Relaxed structures: Cu2CdSiSSe3

In Cu2CdSiSSe3, every Cd atom was replaced by Ca or Mn. Each began in the structure of Cu2CdSiSSe3, and the atoms and the lattice relaxed within its symmetry.

Cu2CaSiSSe3 (Cm), relaxed in PBEsol (VASP):
{"group": "Cm", "cell": {"a": 8.768, "b": 8.286, "c": 6.416, "beta": 132.23}, "sites": [["Ca", "2a", 0.4445, 0, 0.3941], ["Cu", "4b", 0.0021, 0.238, 0.0098], ["S", "2a", 0.072, 0, 0.2301], ["Se", "2a", 0.1581, 0.5, 0.2115], ["Se", "4b", 0.141, 0.2228, 0.7787], ["Si", "2a", 0.0078, 0, 0.4974]]}

Cu2MnSiSSe3 (Cm), spin-polarized, relaxed in PBEsol (VASP):
{"group": "Cm", "cell": {"a": 7.781, "b": 7.797, "c": 6.57, "beta": 125.86}, "sites": [["Cu", "4b", 0.4971, 0.2639, 0.9985], ["Mn", "2a", 0.0226, 0.5, 0.5297], ["S", "2a", 0.3981, 0.5, 0.7603], ["Se", "2a", 0.3657, 0, 0.7713], ["Se", "4b", 0.3756, 0.2623, 0.2584], ["Si", "2a", 0.4996, 0.5, 0.515]]}

Cu2MnSiSSe3 (Cm), held on the lattice of Cu2CdSiSSe3, spin-polarized, relaxed in r2SCAN (VASP):
{"group": "Cm", "cell": {"a": 8.001, "b": 8.027, "c": 6.658, "beta": 126.31}, "sites": [["Cu", "4b", 0.4979, 0.2638, 0.9984], ["Mn", "2a", 0.0202, 0.5, 0.5267], ["S", "2a", 0.402, 0.5, 0.7593], ["Se", "2a", 0.3598, 0, 0.7705], ["Se", "4b", 0.3767, 0.2686, 0.2601], ["Si", "2a", 0.0004, 0, 0.5165]]}

Cu2MnSiSSe3 (Cm), held on the lattice of Cu2CdSiSSe3, spin-polarized, relaxed in PBEsol (VASP):
{"group": "Cm", "cell": {"a": 7.938, "b": 7.966, "c": 6.623, "beta": 126.2}, "sites": [["Cu", "4b", 0.4979, 0.2637, 0.9983], ["Mn", "2a", 0.021, 0.5, 0.5277], ["S", "2a", 0.3986, 0.5, 0.7606], ["Se", "2a", 0.3641, 0, 0.7715], ["Se", "4b", 0.3761, 0.2643, 0.2587], ["Si", "2a", 0.4997, 0.5, 0.5161]]}
